Relaxed structures: Hf4GaC2Se

In Hf4GaC2Se, one Ga atom in 4 was replaced by Si, Sn or Pb. All runs used one cell of 32 atoms, in which the atoms and the lattice relaxed.

Hf4GaC2Se (P-6m2), relaxed in HSE06:
{"group": "P-6m2", "cell": {"a": 3.351, "c": 13.215}, "sites": [["C", "2h", "1/3", "2/3", 0.2614], ["Ga", "1a", 0, 0, 0], ["Hf", "2g", 0, 0, 0.3531], ["Hf", "2i", "2/3", "1/3", 0.1693], ["Se", "1f", "2/3", "1/3", 0.5]]}

Si substituting for Ga in Hf4GaC2Se (P-6m2), 1 in 4, relaxed in r2SCAN:
{"group": "P-6m2", "cell": {"a": 6.711, "c": 13.078}, "sites": [["C", "2i", "2/3", "1/3", 0.2583], ["C", "6n", 0.1674, 0.3349, 0.2598], ["Ga", "3j", 0.3173, 0.1586, 0], ["Hf", "2g", 0, 0, 0.1688], ["Hf", "2h", "1/3", "2/3", 0.3513], ["Hf", "6n", 0.0002, 0.5001, 0.1646], ["Hf", "6n", 0.3344, 0.1672, 0.3516], ["Se", "1b", 0, 0, 0.5], ["Se", "3k", 0.5001, 0.0002, 0.5], ["Si", "1c", "1/3", "2/3", 0]]}

Si substituting for Ga in Hf4GaC2Se (P-6m2), 1 in 4, relaxed in PBEsol:
{"group": "P-6m2", "cell": {"a": 6.648, "c": 13.03}, "sites": [["C", "2i", "2/3", "1/3", 0.2581], ["C", "6n", 0.1673, 0.3346, 0.2593], ["Ga", "3j", 0.3202, 0.1601, 0], ["Hf", "2g", 0, 0, 0.1686], ["Hf", "2h", "1/3", "2/3", 0.3522], ["Hf", "6n", 0.0005, 0.5002, 0.165], ["Hf", "6n", 0.3343, 0.1671, 0.3523], ["Se", "1b", 0, 0, 0.5], ["Se", "3k", 0.5001, 0.0001, 0.5], ["Si", "1c", "1/3", "2/3", 0]]}

Si substituting for Ga in Hf4GaC2Se (P-6m2), 1 in 4, relaxed in HSE06:
{"group": "P-6m2", "cell": {"a": 6.701, "c": 13.121}, "sites": [["C", "2i", "2/3", "1/3", 0.259], ["C", "6n", 0.1674, 0.3347, 0.2603], ["Ga", "3j", 0.3181, 0.1591, 0], ["Hf", "2g", 0, 0, 0.1698], ["Hf", "2h", "1/3", "2/3", 0.352], ["Hf", "6n", 0.0003, 0.5001, 0.1659], ["Hf", "6n", 0.3343, 0.1672, 0.3522], ["Se", "1b", 0, 0, 0.5], ["Se", "3k", 0.5001, 0.0002, 0.5], ["Si", "1c", "1/3", "2/3", 0]]}

Sn substituting for Ga in Hf4GaC2Se (P-6m2), 1 in 4, relaxed in r2SCAN:
{"group": "P-6m2", "cell": {"a": 6.723, "c": 13.238}, "sites": [["C", "2i", "2/3", "1/3", 0.2636], ["C", "6n", 0.1666, 0.3332, 0.2622], ["Ga", "3j", 0.3335, 0.1668, 0], ["Hf", "2g", 0, 0, 0.1694], ["Hf", "2h", "1/3", "2/3", 0.3528], ["Hf", "6n", 0.3327, 0.1663, 0.3535], ["Hf", "6n", 0.502, 0.0041, 0.1711], ["Se", "1b", 0, 0, 0.5], ["Se", "3k", 0.0003, 0.5002, 0.5], ["Sn", "1c", "1/3", "2/3", 0]]}

Sn substituting for Ga in Hf4GaC2Se (P-6m2), 1 in 4, relaxed in PBEsol:
{"group": "P-6m2", "cell": {"a": 6.662, "c": 13.18}, "sites": [["C", "2i", "2/3", "1/3", 0.2631], ["C", "6n", 0.1666, 0.3332, 0.2617], ["Ga", "3j", 0.3338, 0.1669, 0], ["Hf", "2g", 0, 0, 0.1695], ["Hf", "2h", "1/3", "2/3", 0.3536], ["Hf", "6n", 0.3326, 0.1663, 0.3543], ["Hf", "6n", 0.5019, 0.0038, 0.1712], ["Se", "1b", 0, 0, 0.5], ["Se", "3k", 0.0003, 0.5002, 0.5], ["Sn", "1c", "1/3", "2/3", 0]]}

Sn substituting for Ga in Hf4GaC2Se (P-6m2), 1 in 4, relaxed in HSE06:
{"group": "P-6m2", "cell": {"a": 6.714, "c": 13.274}, "sites": [["C", "2i", "2/3", "1/3", 0.2638], ["C", "6n", 0.1667, 0.3333, 0.2627], ["Ga", "3j", 0.33, 0.165, 0], ["Hf", "2g", 0, 0, 0.1709], ["Hf", "2h", "1/3", "2/3", 0.3534], ["Hf", "6n", 0.3329, 0.1664, 0.3541], ["Hf", "6n", 0.5019, 0.0037, 0.172], ["Se", "1b", 0, 0, 0.5], ["Se", "3k", 0.0003, 0.5002, 0.5], ["Sn", "1c", "1/3", "2/3", 0]]}

Pb substituting for Ga in Hf4GaC2Se (P-6m2), 1 in 4, relaxed in r2SCAN:
{"group": "P-6m2", "cell": {"a": 6.73, "c": 13.263}, "sites": [["C", "2i", "2/3", "1/3", 0.2647], ["C", "6n", 0.1665, 0.333, 0.2624], ["Ga", "3j", 0.3389, 0.1695, 0], ["Hf", "2g", 0, 0, 0.1693], ["Hf", "2h", "1/3", "2/3", 0.3531], ["Hf", "6n", 0.3321, 0.1661, 0.3539], ["Hf", "6n", 0.5027, 0.0054, 0.1726], ["Pb", "1c", "1/3", "2/3", 0], ["Se", "1b", 0, 0, 0.5], ["Se", "3k", 0.0004, 0.5002, 0.5]]}

Pb substituting for Ga in Hf4GaC2Se (P-6m2), 1 in 4, relaxed in PBEsol:
{"group": "P-6m2", "cell": {"a": 6.667, "c": 13.213}, "sites": [["C", "2i", "2/3", "1/3", 0.2643], ["C", "6n", 0.1665, 0.333, 0.2621], ["Ga", "3j", 0.3368, 0.1684, 0], ["Hf", "2g", 0, 0, 0.1698], ["Hf", "2h", "1/3", "2/3", 0.3539], ["Hf", "6n", 0.3322, 0.1661, 0.3547], ["Hf", "6n", 0.5025, 0.005, 0.1727], ["Pb", "1c", "1/3", "2/3", 0], ["Se", "1b", 0, 0, 0.5], ["Se", "3k", 0.0004, 0.5002, 0.5]]}

Pb substituting for Ga in Hf4GaC2Se (P-6m2), 1 in 4, relaxed in HSE06:
{"group": "P-6m2", "cell": {"a": 6.72, "c": 13.303}, "sites": [["C", "2i", "2/3", "1/3", 0.2649], ["C", "6n", 0.1666, 0.3332, 0.2631], ["Ga", "3j", 0.3339, 0.1669, 0], ["Hf", "2g", 0, 0, 0.1711], ["Hf", "2h", "1/3", "2/3", 0.3537], ["Hf", "6n", 0.3325, 0.1662, 0.3545], ["Hf", "6n", 0.5025, 0.0049, 0.1734], ["Pb", "1c", "1/3", "2/3", 0], ["Se", "1b", 0, 0, 0.5], ["Se", "3k", 0.0004, 0.5002, 0.5]]}
